Relaxed structures: Ca4PBr5

In Ca4PBr5, every Br atom was replaced by Cl or I. Each began in the structure of Ca4PBr5, and the atoms and the lattice relaxed within its symmetry.

Ca4PBr5 (C2/m), relaxed in MS0 (VASP):
{"group": "C2/m", "cell": {"a": 18.337, "b": 4.244, "c": 8.333, "beta": 105.0}, "sites": [["Br", "2c", 0, 0, 0.5], ["Br", "4i", 0.1681, 0.5, 0.3391], ["Br", "4i", 0.1695, 0.5, 0.8529], ["Ca", "4i", 0.0022, 0.5, 0.2339], ["Ca", "4i", 0.1608, 0, 0.1], ["P", "2a", 0, 0, 0]]}

Ca4PBr5 (C2/m), relaxed in LDA (CP2K):
{"group": "C2/m", "cell": {"a": 17.839, "b": 4.118, "c": 8.033, "beta": 106.38}, "sites": [["Br", "2c", 0, 0, 0.5], ["Br", "4i", 0.1677, 0.5, 0.8491], ["Br", "4i", 0.1712, 0.5, 0.3517], ["Ca", "4i", 0.0039, 0.5, 0.2392], ["Ca", "4i", 0.1628, 0, 0.1057], ["P", "2a", 0, 0, 0]]}

Ca4PCl5 (C2/m), relaxed in HSE06 (our DFT code):
{"group": "C2/m", "cell": {"a": 17.571, "b": 4.119, "c": 8.044, "beta": 105.56}, "sites": [["Ca", "4i", 0.0002, 0.5, 0.2406], ["Ca", "4i", 0.1657, 0, 0.1137], ["Cl", "2c", 0, 0, 0.5], ["Cl", "4i", 0.1653, 0.5, 0.3356], ["Cl", "4i", 0.1705, 0.5, 0.8714], ["P", "2a", 0, 0, 0]]}

Ca4PCl5 (C2/m), relaxed in LDA (CP2K):
{"group": "C2/m", "cell": {"a": 17.196, "b": 4.039, "c": 7.714, "beta": 109.64}, "sites": [["Ca", "4i", 0.0034, 0.5, 0.2483], ["Ca", "4i", 0.1719, 0, 0.1344], ["Cl", "2c", 0, 0, 0.5], ["Cl", "4i", 0.1679, 0.5, 0.8784], ["Cl", "4i", 0.1719, 0.5, 0.3659], ["P", "2a", 0, 0, 0]]}

Ca4PI5 (C2/m), relaxed in r2SCAN (our DFT code):
{"group": "C2/m", "cell": {"a": 19.343, "b": 4.379, "c": 8.779, "beta": 103.36}, "sites": [["Ca", "4i", 0.0012, 0.5, 0.2206], ["Ca", "4i", 0.1515, 0, 0.0829], ["I", "2c", 0, 0, 0.5], ["I", "4i", 0.1672, 0.5, 0.3377], ["I", "4i", 0.1699, 0.5, 0.8344], ["P", "2a", 0, 0, 0]]}

Ca4PI5 (C2/m), relaxed in MS0 (VASP):
{"group": "C2/m", "cell": {"a": 19.471, "b": 4.414, "c": 8.838, "beta": 103.51}, "sites": [["Ca", "4i", 0.0011, 0.5, 0.2205], ["Ca", "4i", 0.1517, 0, 0.0854], ["I", "2c", 0, 0, 0.5], ["I", "4i", 0.1671, 0.5, 0.3391], ["I", "4i", 0.17, 0.5, 0.8377], ["P", "2a", 0, 0, 0]]}

Ca4PI5 (C2/m), relaxed in HSE06 (our DFT code):
{"group": "C2/m", "cell": {"a": 19.425, "b": 4.384, "c": 8.812, "beta": 103.15}, "sites": [["Ca", "4i", 0.0009, 0.5, 0.2196], ["Ca", "4i", 0.1507, 0, 0.0822], ["I", "2c", 0, 0, 0.5], ["I", "4i", 0.1661, 0.5, 0.3352], ["I", "4i", 0.17, 0.5, 0.8363], ["P", "2a", 0, 0, 0]]}

Ca4PI5 (C2/m), relaxed in LDA (CP2K):
{"group": "C2/m", "cell": {"a": 18.792, "b": 4.266, "c": 8.505, "beta": 103.73}, "sites": [["Ca", "4i", 0.0025, 0.5, 0.2242], ["Ca", "4i", 0.154, 0, 0.0832], ["I", "2c", 0, 0, 0.5], ["I", "4i", 0.1694, 0.5, 0.8275], ["I", "4i", 0.1699, 0.5, 0.3441], ["P", "2a", 0, 0, 0]]}

Ca4PCl5 (C2/m), held on the lattice of Ca4PBr5, relaxed in PBEsol (our DFT code):
{"group": "C2/m", "cell": {"a": 18.029, "b": 4.157, "c": 8.191, "beta": 104.67}, "sites": [["Ca", "4i", 0.0009, 0.5, 0.7634], ["Ca", "4i", 0.1617, 0, 0.103], ["Cl", "2c", 0, 0, 0.5], ["Cl", "4i", 0.1582, 0.5, 0.3162], ["Cl", "4i", 0.171, 0.5, 0.8764], ["P", "2a", 0, 0, 0]]}

Ca4PCl5 (C2/m), held on the lattice of Ca4PBr5, relaxed in r2SCAN (our DFT code):
{"group": "C2/m", "cell": {"a": 18.222, "b": 4.209, "c": 8.28, "beta": 104.68}, "sites": [["Ca", "4i", 0.0005, 0.5, 0.7639], ["Ca", "4i", 0.1618, 0, 0.1028], ["Cl", "2c", 0, 0, 0.5], ["Cl", "4i", 0.1589, 0.5, 0.3157], ["Cl", "4i", 0.1712, 0.5, 0.8757], ["P", "2a", 0, 0, 0]]}

Ca4PCl5 (C2/m), held on the lattice of Ca4PBr5, relaxed in HSE06 (our DFT code):
{"group": "C2/m", "cell": {"a": 18.318, "b": 4.225, "c": 8.337, "beta": 104.26}, "sites": [["Ca", "4i", 0.0006, 0.5, 0.7659], ["Ca", "4i", 0.1608, 0, 0.1007], ["Cl", "2c", 0, 0, 0.5], ["Cl", "4i", 0.1574, 0.5, 0.3111], ["Cl", "4i", 0.1716, 0.5, 0.8778], ["P", "2a", 0, 0, 0]]}

Ca4PCl5 (C2/m), held on the lattice of Ca4PBr5, relaxed in LDA (CP2K):
{"group": "C2/m", "cell": {"a": 17.839, "b": 4.118, "c": 8.032, "beta": 106.38}, "sites": [["Ca", "4i", 0.0004, 0.5, 0.7593], ["Ca", "4i", 0.165, 0, 0.1148], ["Cl", "2c", 0, 0, 0.5], ["Cl", "4i", 0.1615, 0.5, 0.3321], ["Cl", "4i", 0.1702, 0.5, 0.8808], ["P", "2a", 0, 0, 0]]}
